Relaxed structures: Sr3Zn3BiAs2H3

Hydrostatic pressure was applied to Sr3Zn3BiAs2H3. The atoms and the lattice relaxed at each pressure.

Sr3Zn3BiAs2H3 (R3), relaxed in PBEsol+U (VASP):
{"group": "R3", "cell": {"a": 7.41, "c": 14.483}, "sites": [["As", "3a", 0, 0, 0.4903], ["As", "3a", 0, 0, 0.8181], ["Bi", "3a", 0, 0, 0.157], ["H", "9b", 0.0156, 0.6767, 0.6468], ["Sr", "9b", 0.005, 0.3475, 0.0071], ["Zn", "9b", 0.0257, 0.6887, 0.5295]]}

Sr3Zn3BiAs2H3 (R3), relaxed in r2SCAN+D3(BJ)-ATM (our DFT code):
{"group": "R3", "cell": {"a": 7.437, "c": 14.702}, "sites": [["As", "3a", 0, 0, 0.4894], ["As", "3a", 0, 0, 0.8171], ["Bi", "3a", 0, 0, 0.1573], ["H", "9b", 0.017, 0.6781, 0.6456], ["Sr", "9b", 0.0055, 0.348, 0.008], ["Zn", "9b", 0.0258, 0.6886, 0.5302]]}

Sr3Zn3BiAs2H3 (R3), relaxed in mBEEF (VASP):
{"group": "R3", "cell": {"a": 7.499, "c": 15.038}, "sites": [["As", "3a", 0, 0, 0.1504], ["As", "3a", 0, 0, 0.823], ["Bi", "3a", 0, 0, 0.4925], ["H", "9b", 0.0188, 0.6789, 0.9771], ["Sr", "9b", 0.0054, 0.3485, 0.343], ["Zn", "9b", 0.025, 0.6871, 0.8631]]}

Sr3Zn3BiAs2H3 (R3), at 2.5 GPa, relaxed in HSE06 (our DFT code):
{"group": "R3", "cell": {"a": 7.412, "c": 14.458}, "sites": [["As", "3a", 0, 0, 0.1498], ["As", "3a", 0, 0, 0.8221], ["Bi", "3a", 0, 0, 0.4898], ["H", "9b", 0.0159, 0.6771, 0.9812], ["Sr", "9b", 0.0054, 0.3477, 0.3407], ["Zn", "9b", 0.0248, 0.6876, 0.8627]]}

Sr3Zn3BiAs2H3 (R3), at 2.5 GPa, relaxed in PBEsol (our DFT code):
{"group": "R3", "cell": {"a": 7.345, "c": 14.095}, "sites": [["As", "3a", 0, 0, 0.1496], ["As", "3a", 0, 0, 0.8224], ["Bi", "3a", 0, 0, 0.488], ["H", "9b", 0.0151, 0.6754, 0.9831], ["Sr", "9b", 0.005, 0.348, 0.3393], ["Zn", "9b", 0.0248, 0.6875, 0.8628]]}

Sr3Zn3BiAs2H3 (R3), at 2.5 GPa, relaxed in r2SCAN (our DFT code):
{"group": "R3", "cell": {"a": 7.388, "c": 14.457}, "sites": [["As", "3a", 0, 0, 0.4895], ["As", "3a", 0, 0, 0.8173], ["Bi", "3a", 0, 0, 0.1565], ["H", "9b", 0.016, 0.677, 0.6469], ["Sr", "9b", 0.0052, 0.3477, 0.0073], ["Zn", "9b", 0.0252, 0.688, 0.5299]]}

Sr3Zn3BiAs2H3 (R3), at 2.5 GPa, relaxed in PBEsol+U (VASP):
{"group": "R3", "cell": {"a": 7.338, "c": 14.077}, "sites": [["As", "3a", 0, 0, 0.4902], ["As", "3a", 0, 0, 0.8184], ["Bi", "3a", 0, 0, 0.1557], ["H", "9b", 0.0141, 0.6752, 0.649], ["Sr", "9b", 0.0045, 0.3469, 0.0059], ["Zn", "9b", 0.0245, 0.6877, 0.5289]]}

Sr3Zn3BiAs2H3 (R3), at 2.5 GPa, relaxed in r2SCAN+D3(BJ)-ATM (our DFT code):
{"group": "R3", "cell": {"a": 7.362, "c": 14.335}, "sites": [["As", "3a", 0, 0, 0.1506], ["As", "3a", 0, 0, 0.8228], ["Bi", "3a", 0, 0, 0.4893], ["H", "9b", 0.0156, 0.6766, 0.9809], ["Sr", "9b", 0.0051, 0.3476, 0.3402], ["Zn", "9b", 0.0248, 0.6877, 0.8632]]}

Sr3Zn3BiAs2H3 (R3), at 2.5 GPa, relaxed in mBEEF (VASP):
{"group": "R3", "cell": {"a": 7.401, "c": 14.699}, "sites": [["As", "3a", 0, 0, 0.4897], ["As", "3a", 0, 0, 0.8168], ["Bi", "3a", 0, 0, 0.1582], ["H", "9b", 0.018, 0.6779, 0.6453], ["Sr", "9b", 0.0057, 0.3483, 0.0086], ["Zn", "9b", 0.0257, 0.6879, 0.5298]]}

Sr3Zn3BiAs2H3 (R3), at 5 GPa, relaxed in HSE06 (our DFT code):
{"group": "R3", "cell": {"a": 7.348, "c": 14.108}, "sites": [["As", "3a", 0, 0, 0.15], ["As", "3a", 0, 0, 0.8222], ["Bi", "3a", 0, 0, 0.4886], ["H", "9b", 0.0144, 0.6757, 0.9832], ["Sr", "9b", 0.005, 0.3471, 0.3395], ["Zn", "9b", 0.0239, 0.6868, 0.8622]]}

Sr3Zn3BiAs2H3 (R3), at 5 GPa, relaxed in PBEsol (our DFT code):
{"group": "R3", "cell": {"a": 7.287, "c": 13.754}, "sites": [["As", "3a", 0, 0, 0.4888], ["As", "3a", 0, 0, 0.8164], ["Bi", "3a", 0, 0, 0.1535], ["H", "9b", 0.0139, 0.6743, 0.6518], ["Sr", "9b", 0.0046, 0.3474, 0.005], ["Zn", "9b", 0.0239, 0.6868, 0.5288]]}

Sr3Zn3BiAs2H3 (R3), at 5 GPa, relaxed in r2SCAN (our DFT code):
{"group": "R3", "cell": {"a": 7.324, "c": 14.134}, "sites": [["As", "3a", 0, 0, 0.4894], ["As", "3a", 0, 0, 0.8174], ["Bi", "3a", 0, 0, 0.1554], ["H", "9b", 0.0148, 0.6758, 0.6486], ["Sr", "9b", 0.0049, 0.3472, 0.0063], ["Zn", "9b", 0.0243, 0.6873, 0.5295]]}

Sr3Zn3BiAs2H3 (R3), at 5 GPa, relaxed in PBEsol+U (VASP):
{"group": "R3", "cell": {"a": 7.281, "c": 13.729}, "sites": [["As", "3a", 0, 0, 0.4901], ["As", "3a", 0, 0, 0.8186], ["Bi", "3a", 0, 0, 0.1546], ["H", "9b", 0.0129, 0.6741, 0.651], ["Sr", "9b", 0.004, 0.3463, 0.0049], ["Zn", "9b", 0.0236, 0.6869, 0.5281]]}

Sr3Zn3BiAs2H3 (R3), at 5 GPa, relaxed in r2SCAN+D3(BJ)-ATM (our DFT code):
{"group": "R3", "cell": {"a": 7.302, "c": 14.019}, "sites": [["As", "3a", 0, 0, 0.4894], ["As", "3a", 0, 0, 0.8174], ["Bi", "3a", 0, 0, 0.155], ["H", "9b", 0.0144, 0.6754, 0.6493], ["Sr", "9b", 0.0047, 0.3471, 0.006], ["Zn", "9b", 0.024, 0.687, 0.5293]]}

Sr3Zn3BiAs2H3 (R3), at 5 GPa, relaxed in mBEEF (VASP):
{"group": "R3", "cell": {"a": 7.34, "c": 14.301}, "sites": [["As", "3a", 0, 0, 0.1505], ["As", "3a", 0, 0, 0.823], ["Bi", "3a", 0, 0, 0.4912], ["H", "9b", 0.0167, 0.6774, 0.9804], ["Sr", "9b", 0.0059, 0.3476, 0.3409], ["Zn", "9b", 0.0268, 0.6898, 0.8623]]}

Sr3Zn3BiAs2H3 (R3), at 7.5 GPa, relaxed in HSE06 (our DFT code):
{"group": "R3", "cell": {"a": 7.295, "c": 13.803}, "sites": [["As", "3a", 0, 0, 0.1502], ["As", "3a", 0, 0, 0.8221], ["Bi", "3a", 0, 0, 0.4876], ["H", "9b", 0.0132, 0.6746, 0.9849], ["Sr", "9b", 0.0045, 0.3466, 0.3386], ["Zn", "9b", 0.0231, 0.6862, 0.8617]]}

Sr3Zn3BiAs2H3 (R3), at 7.5 GPa, relaxed in PBEsol (our DFT code):
{"group": "R3", "cell": {"a": 7.24, "c": 13.453}, "sites": [["As", "3a", 0, 0, 0.15], ["As", "3a", 0, 0, 0.8219], ["Bi", "3a", 0, 0, 0.486], ["H", "9b", 0.0128, 0.6735, 0.987], ["Sr", "9b", 0.0041, 0.3468, 0.3375], ["Zn", "9b", 0.0231, 0.6862, 0.8614]]}

Sr3Zn3BiAs2H3 (R3), at 7.5 GPa, relaxed in r2SCAN (our DFT code):
{"group": "R3", "cell": {"a": 7.271, "c": 13.85}, "sites": [["As", "3a", 0, 0, 0.4893], ["As", "3a", 0, 0, 0.8175], ["Bi", "3a", 0, 0, 0.1545], ["H", "9b", 0.0138, 0.6748, 0.6502], ["Sr", "9b", 0.0045, 0.3468, 0.0055], ["Zn", "9b", 0.0236, 0.6867, 0.529]]}

Sr3Zn3BiAs2H3 (R3), at 7.5 GPa, relaxed in PBEsol+U (VASP):
{"group": "R3", "cell": {"a": 7.234, "c": 13.423}, "sites": [["As", "3a", 0, 0, 0.1523], ["As", "3a", 0, 0, 0.8232], ["Bi", "3a", 0, 0, 0.4872], ["H", "9b", 0.0117, 0.6732, 0.9862], ["Sr", "9b", 0.0035, 0.3456, 0.3374], ["Zn", "9b", 0.0228, 0.6864, 0.8607]]}

Sr3Zn3BiAs2H3 (R3), at 7.5 GPa, relaxed in r2SCAN+D3(BJ)-ATM (our DFT code):
{"group": "R3", "cell": {"a": 7.252, "c": 13.741}, "sites": [["As", "3a", 0, 0, 0.1509], ["As", "3a", 0, 0, 0.8226], ["Bi", "3a", 0, 0, 0.4875], ["H", "9b", 0.0134, 0.6745, 0.9842], ["Sr", "9b", 0.0044, 0.3467, 0.3385], ["Zn", "9b", 0.0234, 0.6865, 0.8621]]}

Sr3Zn3BiAs2H3 (R3), at 7.5 GPa, relaxed in mBEEF (VASP):
{"group": "R3", "cell": {"a": 7.271, "c": 14.017}, "sites": [["As", "3a", 0, 0, 0.151], ["As", "3a", 0, 0, 0.8243], ["Bi", "3a", 0, 0, 0.4892], ["H", "9b", 0.0151, 0.6743, 0.982], ["Sr", "9b", 0.0043, 0.3473, 0.34], ["Zn", "9b", 0.0235, 0.6847, 0.8616]]}

Sr3Zn3BiAs2H3 (R3), at 10 GPa, relaxed in HSE06 (our DFT code):
{"group": "R3", "cell": {"a": 7.249, "c": 13.531}, "sites": [["As", "3a", 0, 0, 0.4886], ["As", "3a", 0, 0, 0.8171], ["Bi", "3a", 0, 0, 0.1536], ["H", "9b", 0.0122, 0.6738, 0.6532], ["Sr", "9b", 0.0041, 0.3461, 0.0045], ["Zn", "9b", 0.0224, 0.6857, 0.5278]]}

Sr3Zn3BiAs2H3 (R3), at 10 GPa, relaxed in PBEsol (our DFT code):
{"group": "R3", "cell": {"a": 7.201, "c": 13.182}, "sites": [["As", "3a", 0, 0, 0.4884], ["As", "3a", 0, 0, 0.8169], ["Bi", "3a", 0, 0, 0.1521], ["H", "9b", 0.0118, 0.6727, 0.6553], ["Sr", "9b", 0.0037, 0.3462, 0.0034], ["Zn", "9b", 0.0224, 0.6858, 0.5272]]}

Sr3Zn3BiAs2H3 (R3), at 10 GPa, relaxed in r2SCAN (our DFT code):
{"group": "R3", "cell": {"a": 7.226, "c": 13.595}, "sites": [["As", "3a", 0, 0, 0.151], ["As", "3a", 0, 0, 0.8226], ["Bi", "3a", 0, 0, 0.4871], ["H", "9b", 0.0129, 0.674, 0.985], ["Sr", "9b", 0.0042, 0.3464, 0.3381], ["Zn", "9b", 0.023, 0.6863, 0.8618]]}

Sr3Zn3BiAs2H3 (R3), at 10 GPa, relaxed in PBEsol+U (VASP):
{"group": "R3", "cell": {"a": 7.195, "c": 13.145}, "sites": [["As", "3a", 0, 0, 0.4897], ["As", "3a", 0, 0, 0.8193], ["Bi", "3a", 0, 0, 0.1535], ["H", "9b", 0.0107, 0.6724, 0.6545], ["Sr", "9b", 0.003, 0.345, 0.0034], ["Zn", "9b", 0.0221, 0.6859, 0.5264]]}

Sr3Zn3BiAs2H3 (R3), at 10 GPa, relaxed in r2SCAN+D3(BJ)-ATM (our DFT code):
{"group": "R3", "cell": {"a": 7.208, "c": 13.491}, "sites": [["As", "3a", 0, 0, 0.1511], ["As", "3a", 0, 0, 0.8225], ["Bi", "3a", 0, 0, 0.4869], ["H", "9b", 0.0125, 0.6737, 0.9856], ["Sr", "9b", 0.004, 0.3462, 0.3378], ["Zn", "9b", 0.0228, 0.6861, 0.8616]]}

Sr3Zn3BiAs2H3 (R3), at 10 GPa, relaxed in mBEEF (VASP):
{"group": "R3", "cell": {"a": 7.22, "c": 13.769}, "sites": [["As", "3a", 0, 0, 0.4899], ["As", "3a", 0, 0, 0.8176], ["Bi", "3a", 0, 0, 0.1545], ["H", "9b", 0.0141, 0.6739, 0.6501], ["Sr", "9b", 0.0043, 0.347, 0.0056], ["Zn", "9b", 0.023, 0.6855, 0.5287]]}
